Relaxed structures from a DFT study of Au on B's site in BN (P63/mmc)

They can include metastable forms and reference structures, such as a clean host or a free molecule. Learned potentials proposed many of the starting structures, and made any amorphous part.

A periodic cell (AuB47N48, atomic moments summing to 1.6 μB), relaxed in r2SCAN+rVV10:
96
Lattice="3.7508 -6.4965 6.5286 -7.5016 0 6.5286 -5.001 -8.662 0" pbc="T T T"
B -1.262 -0.739 1.369
B -3.731 -9.42 1.548
N -3.75 -3.587 1.54
B -2.5 -2.89 1.506
N -0.002 -1.456 1.48
B -1.251 -5.05 1.649
N -1.248 -3.609 1.568
B 0.003 -2.891 1.551
N -3.62 -8.03 1.711
B -2.474 -7.218 1.678
N -2.494 -5.771 1.71
N -5.015 -5.611 1.745
B -3.74 -5.031 1.665
Au -5.278 -7.386 2.905
N 0.004 -7.216 4.84
B 0.005 -5.773 4.847
N 1.253 -5.05 4.823
B -3.744 -12.271 4.868
N -4.997 -11.548 4.912
N -2.496 -11.547 4.873
B -2.493 -10.108 4.926
N -8.748 -9.382 4.926
N -1.247 -9.382 4.885
B -1.24 -7.94 4.901
N -1.246 -5.05 4.89
B -6.251 -3.603 4.936
B -3.749 -3.603 4.942
B -1.247 -3.607 4.905
N -4.999 -2.885 4.91
N -2.499 -2.886 4.924
B -5.001 -1.44 4.887
B -7.504 -10.109 4.963
B -4.997 -10.114 5.003
N -3.746 -9.386 5.021
B -8.761 -7.939 4.963
N -2.49 -7.215 4.993
B -7.508 -5.767 5.02
B -2.491 -5.77 4.965
N -6.252 -5.047 5.04
N -3.744 -5.047 5.012
N -6.251 -9.391 5.056
B -6.275 -7.952 5.11
B -3.718 -7.951 5.074
N -7.51 -7.214 5.065
N -4.992 -7.213 5.131
B -4.996 -5.741 5.087
N -2.592 -14.483 7.783
B -3.779 -13.71 7.922
N 1.237 -7.954 7.94
N -3.764 -12.262 8.044
B -0.004 -7.215 7.99
N -0.028 -5.771 7.974
N -6.255 -12.269 8.111
B -7.5 -11.55 8.139
B -5.006 -11.545 8.101
B -2.522 -11.512 8.103
N -9.977 -10.132 8.055
N -7.492 -10.108 8.149
N -5.001 -10.1 8.143
N -2.516 -10.068 8.058
B -8.74 -9.391 8.12
B -3.76 -9.364 8.114
B -1.254 -9.369 8.068
N -8.723 -7.947 8.139
N -3.754 -7.925 8.146
N -1.252 -7.929 8.068
B -2.5 -7.212 8.122
N -2.507 -5.773 8.136
B -1.263 -5.048 8.079
N -6.247 -3.613 8.134
N -3.744 -3.617 8.143
B -4.992 -2.901 8.108
B -6.247 -9.383 8.164
N -6.243 -7.939 8.173
B -7.489 -7.215 8.172
B -5.001 -7.21 8.181
N -7.5 -5.773 8.184
N -5.003 -5.771 8.175
B -6.253 -5.05 8.172
B -3.752 -5.054 8.162
N -8.747 -13.713 11.342
N -4.997 -7.216 11.336
B -7.503 -14.434 11.387
N -6.251 -13.712 11.431
B -8.748 -12.274 11.383
B -6.252 -12.269 11.427
N -7.499 -11.547 11.392
B -7.498 -10.105 11.388
B -4.999 -10.102 11.405
N -6.248 -9.382 11.366
N -3.747 -9.383 11.399
B -6.245 -7.938 11.351
B -3.748 -7.938 11.366
N -2.497 -7.217 11.379
B -4.995 -5.771 11.352
N -5 -11.546 11.459

A periodic cell (AuB47N48, charge +2), relaxed in r2SCAN+rVV10:
96
Lattice="3.7508 -6.4965 6.5286 -7.5016 0 6.5286 -5.001 -8.662 0" pbc="T T T"
N -3.57 -8.006 1.298
N -0.001 -1.449 1.443
B -1.255 -0.756 1.432
B -2.442 -7.2 1.638
B 0.004 -2.898 1.566
N -2.509 -1.447 1.633
N -2.49 -5.766 1.749
B -1.231 -5.049 1.689
N -1.245 -3.609 1.663
B -2.485 -2.886 1.725
B -3.715 -5.022 1.923
N -3.739 -3.59 1.869
N -4.997 -5.687 2.061
N 1.243 -5.058 4.742
B -3.77 -12.278 4.798
N -2.5 -11.557 4.828
B -8.736 -7.948 4.849
B -0.013 -5.78 4.837
N -4.998 -11.552 4.871
B -7.494 -10.109 4.913
B -5 -10.103 4.909
B -2.506 -10.093 4.903
N -8.746 -9.387 4.874
N -6.246 -9.384 4.918
N -3.749 -9.384 4.925
N -1.252 -9.389 4.928
B -6.244 -7.939 4.937
B -1.256 -7.936 4.925
N -7.497 -7.22 4.904
N -2.502 -7.219 4.95
N -0.004 -7.222 4.873
B -7.496 -5.78 4.921
N -1.25 -5.053 4.905
B -6.249 -3.612 4.925
B -1.254 -3.61 4.905
N -5 -2.889 4.923
N -2.498 -2.888 4.934
B -4.99 -1.454 4.855
B -3.754 -7.936 4.957
N -5 -7.215 4.977
B -5 -5.774 4.969
B -2.501 -5.774 4.952
N -6.253 -5.053 4.951
N -3.748 -5.052 4.97
B -3.748 -3.61 4.951
Au -1.234 -13.338 6.957
N -2.702 -14.514 7.718
B -11.249 -9.42 7.971
B -3.807 -13.701 8.122
N -9.99 -10.115 8.119
B -6.251 -5.059 8.148
N -6.25 -3.614 8.121
B -5.002 -2.901 8.133
N -6.254 -12.278 8.19
N -3.753 -12.27 8.249
B -7.503 -11.557 8.178
B -5.013 -11.549 8.227
N -7.497 -10.118 8.198
N -5.003 -10.113 8.25
B -8.738 -9.397 8.178
B -6.252 -9.39 8.215
N -8.727 -7.956 8.241
N -6.246 -7.949 8.202
N -3.753 -7.944 8.223
B -7.482 -7.22 8.209
B -5.001 -7.224 8.186
B -2.506 -7.226 8.223
B -0.012 -7.231 8.211
N -7.497 -5.78 8.176
N -5.004 -5.781 8.166
N -2.509 -5.783 8.197
N -0.025 -5.788 8.23
B -3.758 -5.062 8.162
B -1.27 -5.054 8.202
N -3.752 -3.618 8.181
B -3.762 -9.379 8.283
N -1.256 -7.947 8.263
B -2.527 -11.523 8.428
N -2.508 -10.093 8.382
B -1.25 -9.379 8.358
B -7.461 -14.473 11.24
B -8.754 -12.251 11.236
B -5.044 -5.81 11.222
N -8.753 -13.739 11.281
N -6.244 -13.721 11.308
B -3.752 -7.955 11.319
N -5.006 -7.232 11.277
N -2.497 -7.232 11.296
B -6.233 -12.28 11.355
N -7.504 -11.56 11.379
N -5.002 -11.554 11.421
B -7.503 -10.096 11.43
B -5.004 -10.107 11.42
N -6.257 -9.388 11.423
N -3.754 -9.389 11.41
B -6.263 -7.947 11.365

A periodic cell (AuB47N48, charge -2), relaxed in r2SCAN+rVV10:
96
Lattice="3.7508 -6.4965 6.5286 -7.5016 0 6.5286 -5.001 -8.662 0" pbc="T T T"
N -2.492 -5.773 1.736
B -1.262 -5.057 1.688
N -1.249 -3.61 1.698
B -2.507 -2.884 1.748
B -0.002 -2.875 1.685
N 0.003 -1.453 1.738
B -3.721 -9.378 1.766
N -6.349 -7.991 1.788
N -3.646 -8.001 1.817
B -2.491 -7.246 1.768
N -5.006 -5.662 1.762
B -3.778 -5.041 1.767
N -3.746 -3.582 1.779
N -2.521 -1.461 1.768
B -1.274 -0.704 1.773
B -3.758 -12.267 4.821
N -2.512 -11.541 4.793
N 1.237 -5.048 4.793
N -5.006 -11.547 4.881
B -7.502 -10.103 4.907
B -5.004 -10.102 4.888
B -2.506 -10.103 4.861
N -8.752 -9.383 4.893
N -6.253 -9.383 4.908
N -3.754 -9.382 4.896
N -1.251 -9.384 4.887
B -8.748 -7.936 4.857
B -6.247 -7.937 4.874
B -3.755 -7.937 4.88
B -1.251 -7.94 4.901
N -7.498 -7.216 4.886
N -5 -7.218 4.916
N -2.499 -7.218 4.916
N 0.001 -7.218 4.889
B -7.497 -5.776 4.874
B -5 -5.78 4.881
B -2.502 -5.777 4.909
B -0.003 -5.773 4.87
N -6.249 -5.054 4.898
N -3.75 -5.053 4.917
N -1.253 -5.051 4.909
B -6.249 -3.614 4.883
B -3.751 -3.612 4.911
B -1.253 -3.608 4.904
N -5 -2.891 4.9
N -2.502 -2.886 4.925
B -5.002 -1.447 4.865
Au -1.215 -13.745 6.766
N -6.255 -12.273 8.146
B -7.495 -11.554 8.138
B -6.244 -9.387 8.147
N -6.238 -7.942 8.138
N -3.758 -7.926 8.14
B -5.001 -7.213 8.119
N -5.006 -5.772 8.107
N -2.516 -5.776 8.123
B -3.755 -5.057 8.109
B -6.258 -5.049 8.138
N -3.743 -3.621 8.123
N -3.762 -12.265 8.225
B -4.989 -11.556 8.176
N -9.972 -10.141 8.248
N -7.49 -10.113 8.156
N -5.001 -10.102 8.16
B -8.74 -9.39 8.22
B -3.755 -9.369 8.188
N -1.262 -7.934 8.209
B -7.486 -7.221 8.183
B -2.504 -7.217 8.156
N -7.497 -5.776 8.168
N -0.043 -5.775 8.244
B -1.265 -5.057 8.17
N -6.248 -3.613 8.161
B -4.991 -2.899 8.173
B -3.755 -13.74 8.268
B -2.481 -11.533 8.269
N -2.523 -10.068 8.269
B -1.255 -9.378 8.263
N -8.707 -7.948 8.259
B -0.007 -7.217 8.25
N -8.755 -13.712 11.096
B -7.496 -14.44 11.341
N -6.238 -13.709 11.321
B -8.754 -12.259 11.308
B -6.245 -12.269 11.338
N -7.492 -11.541 11.309
B -3.749 -7.948 11.336
N -5.003 -7.232 11.305
N -2.497 -7.234 11.315
B -5.011 -5.78 11.312
N -4.997 -11.548 11.386
B -7.501 -10.106 11.383
B -4.999 -10.108 11.393
N -6.249 -9.385 11.396
N -3.749 -9.389 11.389
B -6.25 -7.942 11.382

A periodic cell (AuB47N48, charge -1, atomic moments summing to 0.8 μB), relaxed in r2SCAN+rVV10:
96
Lattice="3.7508 -6.4965 6.5286 -7.5016 0 6.5286 -5.001 -8.662 0" pbc="T T T"
N -5.017 -5.645 1.639
N -6.369 -7.981 1.726
B -1.257 -5.055 1.704
B -3.75 -5.05 1.745
N -1.249 -3.608 1.71
B -0.001 -2.873 1.711
N -2.489 -5.781 1.772
N -3.752 -3.594 1.772
B -2.503 -2.887 1.76
N -2.518 -1.454 1.78
N 0.008 -1.444 1.798
B -1.262 -0.715 1.786
B -3.711 -9.383 1.863
B -2.474 -7.251 1.85
N -3.643 -7.995 2.037
B -3.76 -12.266 4.828
N -2.509 -11.542 4.795
B -8.745 -7.937 4.844
N 1.238 -5.049 4.792
N -5.005 -11.548 4.894
B -7.503 -10.103 4.911
B -5.003 -10.102 4.907
B -2.508 -10.099 4.869
N -8.752 -9.383 4.884
N -6.253 -9.383 4.918
N -3.753 -9.382 4.918
N -1.253 -9.383 4.883
B -6.247 -7.937 4.898
B -3.756 -7.935 4.904
B -1.254 -7.939 4.908
N -7.497 -7.216 4.878
N -5.003 -7.216 4.944
N -2.5 -7.218 4.938
N -0.002 -7.216 4.884
B -7.5 -5.775 4.867
B -5.003 -5.779 4.91
B -2.506 -5.777 4.927
B -0.009 -5.773 4.87
N -6.252 -5.052 4.896
N -3.753 -5.053 4.929
N -1.255 -5.052 4.918
B -6.252 -3.611 4.875
B -3.752 -3.611 4.915
B -1.253 -3.609 4.914
N -5.001 -2.89 4.889
N -2.502 -2.887 4.927
B -5 -1.448 4.853
Au -1.055 -13.872 6.86
N -6.26 -12.272 8.125
N -3.773 -12.263 8.14
B -7.501 -11.551 8.123
B -5.006 -11.548 8.13
N -7.492 -10.11 8.137
N -5.004 -10.101 8.13
B -6.248 -9.383 8.126
N -6.24 -7.94 8.127
N -3.756 -7.929 8.142
B -5.001 -7.212 8.118
N -5.008 -5.771 8.117
N -2.517 -5.777 8.131
B -3.758 -5.055 8.112
B -6.257 -5.047 8.146
N -3.747 -3.617 8.123
B -3.78 -13.719 8.207
B -2.518 -11.531 8.183
N -2.521 -10.078 8.229
B -8.739 -9.389 8.215
B -3.76 -9.369 8.165
B -1.257 -9.381 8.245
N -1.259 -7.938 8.209
B -7.484 -7.217 8.176
B -2.503 -7.218 8.159
B -0.009 -7.217 8.247
N -7.498 -5.772 8.177
N -0.043 -5.775 8.223
B -1.272 -5.053 8.159
N -6.252 -3.609 8.176
B -4.995 -2.897 8.174
N -9.974 -10.135 8.255
N -8.707 -7.948 8.255
N -8.762 -13.707 11.185
N -6.234 -13.707 11.297
B -6.244 -12.27 11.314
B -8.759 -12.243 11.262
N -7.5 -11.544 11.295
B -3.748 -7.945 11.32
N -5.005 -7.222 11.297
N -2.498 -7.233 11.303
B -5.028 -5.781 11.267
B -7.488 -14.44 11.355
N -4.999 -11.546 11.361
B -7.504 -10.102 11.367
B -5.002 -10.105 11.37
N -6.253 -9.382 11.376
N -3.752 -9.385 11.368
B -6.255 -7.94 11.369

A periodic cell (AuB47N48, charge +1, atomic moments summing to 0.8 μB), relaxed in r2SCAN+rVV10:
96
Lattice="3.7508 -6.4965 6.5286 -7.5016 0 6.5286 -5.001 -8.662 0" pbc="T T T"
N -3.57 -7.999 1.337
B -3.737 -9.402 1.475
N 0.001 -1.439 1.469
B -1.259 -0.737 1.471
B -2.441 -7.214 1.645
B 0.004 -2.885 1.58
B -1.234 -5.047 1.7
N -1.244 -3.605 1.676
B -2.49 -2.885 1.74
N -2.509 -1.45 1.659
N -2.484 -5.769 1.753
B -3.72 -5.037 1.904
N -3.74 -3.6 1.87
N -5.003 -5.701 2.016
N 1.243 -5.059 4.74
B -3.767 -12.277 4.774
N -2.504 -11.552 4.763
B -0.011 -5.78 4.844
N -4.999 -11.552 4.862
B -7.496 -10.108 4.922
B -5.001 -10.105 4.897
B -2.506 -10.096 4.857
N -8.748 -9.388 4.888
N -6.247 -9.386 4.921
N -3.749 -9.385 4.905
N -1.251 -9.389 4.896
B -8.738 -7.948 4.851
B -6.245 -7.942 4.936
B -3.753 -7.938 4.947
B -1.254 -7.939 4.916
N -7.497 -7.221 4.906
N -2.5 -7.22 4.948
N -0.002 -7.222 4.88
B -7.497 -5.78 4.918
N -1.251 -5.055 4.912
B -6.251 -3.613 4.933
B -1.252 -3.612 4.908
N -5 -2.891 4.938
N -2.497 -2.889 4.945
B -4.991 -1.455 4.871
N -4.999 -7.22 4.976
B -5 -5.779 4.968
B -2.502 -5.776 4.954
N -6.252 -5.054 4.955
N -3.75 -5.054 4.977
B -3.748 -3.612 4.961
Au -1.246 -13.295 6.909
N -2.683 -14.497 7.806
B -3.809 -13.714 8.136
N -9.988 -10.119 8.144
N -6.25 -3.61 8.125
B -4.998 -2.896 8.14
N -6.259 -12.281 8.194
N -3.766 -12.272 8.25
B -7.503 -11.556 8.175
B -5.015 -11.55 8.226
N -7.496 -10.116 8.189
N -5.004 -10.111 8.235
B -8.738 -9.393 8.19
B -6.25 -9.39 8.204
N -6.24 -7.948 8.197
N -3.753 -7.946 8.21
B -7.478 -7.221 8.22
B -4.998 -7.224 8.178
B -2.504 -7.231 8.219
B -0.012 -7.23 8.226
N -7.494 -5.777 8.187
N -5.005 -5.78 8.162
N -2.514 -5.787 8.2
N -0.038 -5.789 8.243
B -6.251 -5.054 8.152
B -3.758 -5.063 8.161
B -1.273 -5.06 8.216
N -3.75 -3.62 8.174
B -3.762 -9.383 8.272
N -8.714 -7.951 8.257
N -1.257 -7.954 8.262
B -2.532 -11.535 8.41
N -2.512 -10.099 8.379
B -1.252 -9.388 8.356
B -7.466 -14.47 11.243
B -8.755 -12.247 11.208
B -5.037 -5.807 11.23
N -8.752 -13.734 11.256
N -6.244 -13.722 11.293
B -6.237 -12.28 11.332
N -7.501 -11.556 11.323
B -3.751 -7.952 11.336
N -5.006 -7.231 11.292
N -2.495 -7.232 11.307
N -5.003 -11.555 11.414
B -7.503 -10.099 11.394
B -5.002 -10.11 11.419
N -6.254 -9.39 11.415
N -3.753 -9.387 11.42
B -6.261 -7.949 11.374

A periodic cell (AuB47N48, charge +1, atomic moments summing to 2.4 μB), relaxed in r2SCAN+rVV10:
96
Lattice="3.7508 -6.4965 6.5286 -7.5016 0 6.5286 -5.001 -8.662 0" pbc="T T T"
N -6.401 -8.019 1.614
B -3.725 -9.433 1.696
N -3.6 -8.023 1.656
B -2.44 -7.212 1.746
B -1.239 -5.051 1.715
N -1.246 -3.609 1.722
B 0.005 -2.897 1.677
N 0.002 -1.453 1.674
B -1.268 -0.762 1.707
N -2.488 -5.77 1.757
N -5.005 -5.627 1.769
B -3.725 -5.021 1.805
N -3.748 -3.586 1.82
B -2.497 -2.89 1.775
N -2.52 -1.459 1.773
B -3.761 -12.267 4.791
N -2.506 -11.545 4.755
B -2.504 -10.097 4.841
N 1.244 -5.053 4.762
N -5.001 -11.55 4.876
B -7.5 -10.108 4.928
B -5.002 -10.104 4.897
N -8.751 -9.385 4.898
N -6.251 -9.385 4.916
N -3.751 -9.383 4.884
N -1.25 -9.384 4.868
B -8.743 -7.944 4.853
B -6.249 -7.942 4.903
B -3.751 -7.939 4.904
B -1.252 -7.939 4.9
N -7.5 -7.219 4.889
N -5 -7.219 4.903
N -2.5 -7.219 4.92
N 0.001 -7.219 4.876
B -7.499 -5.777 4.893
B -5.001 -5.775 4.921
B -2.502 -5.776 4.936
B -0.01 -5.777 4.856
N -6.252 -5.053 4.922
N -3.75 -5.054 4.948
N -1.251 -5.053 4.917
B -6.25 -3.612 4.913
B -3.75 -3.612 4.949
B -1.252 -3.61 4.919
N -5 -2.889 4.929
N -2.5 -2.888 4.949
B -4.994 -1.452 4.872
Au -1.226 -13.653 6.89
B -7.5 -11.554 8.144
B -5.001 -7.215 8.135
N -5.003 -5.774 8.129
B -6.25 -5.054 8.15
B -3.755 -5.057 8.12
N -3.745 -3.618 8.14
B -3.807 -13.706 8.235
N -6.256 -12.274 8.16
N -3.767 -12.262 8.227
B -5.014 -11.542 8.19
N -9.974 -10.135 8.231
N -7.492 -10.112 8.159
N -5.002 -10.101 8.177
B -8.733 -9.394 8.214
B -6.247 -9.383 8.157
B -3.762 -9.366 8.207
N -6.24 -7.942 8.15
N -3.756 -7.93 8.159
N -1.259 -7.938 8.237
B -7.476 -7.217 8.197
B -2.506 -7.218 8.176
N -7.496 -5.775 8.188
N -2.514 -5.778 8.153
B -1.274 -5.052 8.185
N -6.248 -3.615 8.164
B -4.992 -2.907 8.169
B -2.532 -11.51 8.294
N -2.518 -10.075 8.295
B -1.257 -9.375 8.295
N -8.711 -7.95 8.264
B -0.015 -7.222 8.263
N -0.039 -5.779 8.256
B -7.467 -14.46 11.227
N -8.751 -13.716 11.213
B -8.753 -12.232 11.216
B -5.036 -5.795 11.223
N -6.245 -13.715 11.291
B -6.243 -12.268 11.312
N -7.497 -11.545 11.278
B -3.751 -7.951 11.327
N -5.003 -7.224 11.289
N -2.498 -7.227 11.304
N -5.001 -11.55 11.389
B -7.502 -10.098 11.361
B -5.002 -10.106 11.397
N -6.252 -9.385 11.389
N -3.751 -9.385 11.406
B -6.258 -7.945 11.366

A periodic cell (AuB47N48, charge -1, atomic moments summing to 0.8 μB), relaxed in r2SCAN+rVV10:
96
Lattice="3.7508 -6.4965 6.5286 -7.5016 0 6.5286 -5.001 -8.662 0" pbc="T T T"
N -3.625 -7.988 1.296
B -1.257 -0.72 1.34
N 0.022 -1.456 1.37
N -3.731 -3.61 1.532
N -1.231 -3.618 1.548
B -2.487 -2.899 1.492
B 0.018 -2.883 1.503
N -2.47 -5.789 1.624
B -1.234 -5.064 1.605
B -3.725 -5.058 1.672
N -4.985 -5.627 1.909
Au -4.993 -7.503 2.902
N 1.268 -5.069 4.845
B -3.731 -12.292 4.894
N -4.983 -11.567 4.929
N -2.483 -11.569 4.898
B -7.488 -10.124 4.921
B -2.479 -10.129 4.937
N -8.735 -9.401 4.871
N -1.231 -9.401 4.895
B -8.744 -7.955 4.901
B -1.226 -7.956 4.914
N 0.021 -7.234 4.859
B 0.021 -5.79 4.872
N -1.231 -5.068 4.912
B -6.236 -3.622 4.911
B -3.733 -3.624 4.932
B -1.232 -3.627 4.916
N -4.983 -2.906 4.885
N -2.483 -2.906 4.911
B -4.985 -1.459 4.852
B -4.984 -10.129 4.99
N -6.238 -9.409 5.003
N -3.729 -9.411 5.012
B -6.253 -7.959 5.002
B -3.714 -7.961 5.01
N -7.499 -7.232 4.988
N -2.469 -7.23 5
B -7.493 -5.791 4.969
B -2.476 -5.79 4.979
N -6.239 -5.065 5.01
N -3.73 -5.066 5.02
N -4.982 -7.228 5.132
B -4.985 -5.763 5.065
N -2.585 -14.482 7.827
B -11.2 -9.384 7.891
N 1.248 -7.968 7.948
B -3.752 -13.751 8.011
N -9.959 -10.142 8.012
B -9.963 -7.255 8.026
B 0.007 -7.234 8.021
N -0.024 -5.792 8.045
N -2.5 -10.097 8.101
B -8.721 -9.401 8.082
B -3.74 -9.389 8.136
B -1.238 -9.397 8.085
N -8.691 -7.958 8.089
N -1.243 -7.955 8.086
B -2.486 -7.232 8.138
B -1.249 -5.071 8.128
N -6.231 -3.617 8.109
B -4.974 -2.904 8.097
N -6.24 -12.288 8.152
N -3.748 -12.289 8.16
B -7.481 -11.566 8.156
B -4.982 -11.569 8.161
B -2.498 -11.55 8.22
N -7.473 -10.125 8.152
N -4.985 -10.119 8.171
B -6.229 -9.399 8.172
N -6.22 -7.954 8.179
N -3.738 -7.946 8.155
B -7.466 -7.231 8.152
B -4.981 -7.225 8.182
N -7.476 -5.785 8.156
N -4.988 -5.783 8.178
N -2.497 -5.791 8.16
B -6.237 -5.056 8.158
B -3.737 -5.067 8.176
N -3.729 -3.63 8.157
N -8.735 -13.731 11.344
N -4.982 -7.236 11.342
N -2.482 -7.236 11.349
B -7.49 -14.452 11.383
N -6.237 -13.73 11.383
B -8.735 -12.294 11.398
B -6.237 -12.289 11.405
N -7.485 -11.567 11.396
N -4.985 -11.564 11.427
B -7.484 -10.125 11.398
B -4.986 -10.122 11.392
N -6.234 -9.4 11.371
N -3.734 -9.402 11.376
B -6.23 -7.956 11.366
B -3.732 -7.956 11.357
B -4.98 -5.79 11.378

A periodic cell (AuB47N48, charge -1, atomic moments summing to 0.8 μB), relaxed in r2SCAN+rVV10:
96
Lattice="3.7508 -6.4965 6.5286 -7.5016 0 6.5286 -5.001 -8.662 0" pbc="T T T"
B -3.783 -5.003 1.213
N -3.65 -8.011 1.439
N -2.526 -5.763 1.367
B -3.733 -9.411 1.501
B -1.277 -5.056 1.535
B -1.271 -0.742 1.504
N -3.762 -3.603 1.618
N -1.257 -3.615 1.592
B -2.513 -2.898 1.611
B -0.005 -2.89 1.602
N -2.525 -1.463 1.566
N -0.003 -1.457 1.562
Au -5.019 -7.201 2.813
N -4.998 -11.536 4.877
B -7.502 -10.095 4.906
B -4.996 -10.1 4.935
N -8.747 -9.372 4.89
B -8.762 -7.926 4.926
B -1.235 -7.941 4.946
N 0.008 -7.211 4.89
B -7.505 -5.757 4.926
B 0.019 -5.765 4.904
N -1.241 -5.042 4.901
N 1.259 -5.046 4.94
B -6.249 -3.589 4.895
B -3.743 -3.59 4.91
B -1.24 -3.597 4.882
N -4.994 -2.875 4.884
N -2.494 -2.874 4.888
B -5.001 -1.428 4.876
B -3.732 -12.258 4.95
B -2.494 -10.118 4.991
N -6.25 -9.374 4.962
N -3.748 -9.373 4.968
N -1.244 -9.378 4.979
B -6.271 -7.937 4.989
B -3.722 -7.941 5.005
N -7.503 -7.203 4.959
N -4.996 -7.19 5.046
N -2.487 -7.206 4.992
B -2.484 -5.761 4.958
B -4.995 -5.725 5.01
N -6.25 -5.033 4.961
N -3.736 -5.033 4.98
N -2.512 -11.538 5.059
B -1.247 -12.26 5.559
N -1.256 -12.024 7.195
B -2.48 -11.494 7.74
N -2.602 -14.501 7.94
B -3.767 -13.711 7.937
N -3.736 -12.254 7.897
B -9.99 -7.218 7.94
N -8.729 -7.944 8.024
N -0.026 -5.772 8.047
N -6.242 -12.27 8.142
B -4.983 -11.55 8.079
N -9.979 -10.135 8.053
B -8.743 -9.389 8.084
B -7.497 -7.215 8.118
B -0.012 -7.216 8.124
N -7.517 -5.773 8.139
B -1.262 -5.05 8.137
B -4.997 -2.903 8.143
B -7.494 -11.554 8.178
N -7.494 -10.111 8.154
N -5.001 -10.106 8.164
N -2.511 -10.093 8.155
B -6.248 -9.385 8.176
B -3.754 -9.379 8.213
B -1.259 -9.376 8.17
N -6.25 -7.94 8.184
N -1.262 -7.934 8.218
B -5.006 -7.213 8.236
B -2.507 -7.212 8.24
N -5.009 -5.772 8.219
N -2.511 -5.772 8.215
B -6.264 -5.055 8.187
B -3.756 -5.05 8.226
N -6.255 -3.617 8.158
N -3.746 -3.614 8.182
N -3.758 -7.933 8.257
N -4.993 -11.538 11.392
B -4.997 -10.096 11.38
N -6.244 -9.376 11.37
N -3.744 -9.373 11.384
B -6.24 -7.933 11.387
B -3.746 -7.926 11.399
N -4.994 -7.211 11.394
N -2.495 -7.21 11.409
B -7.519 -14.419 11.524
N -6.249 -13.706 11.485
B -6.261 -12.255 11.479
B -7.492 -10.116 11.477
B -4.973 -5.759 11.517
N -8.746 -13.717 11.644
N -7.481 -11.536 11.586
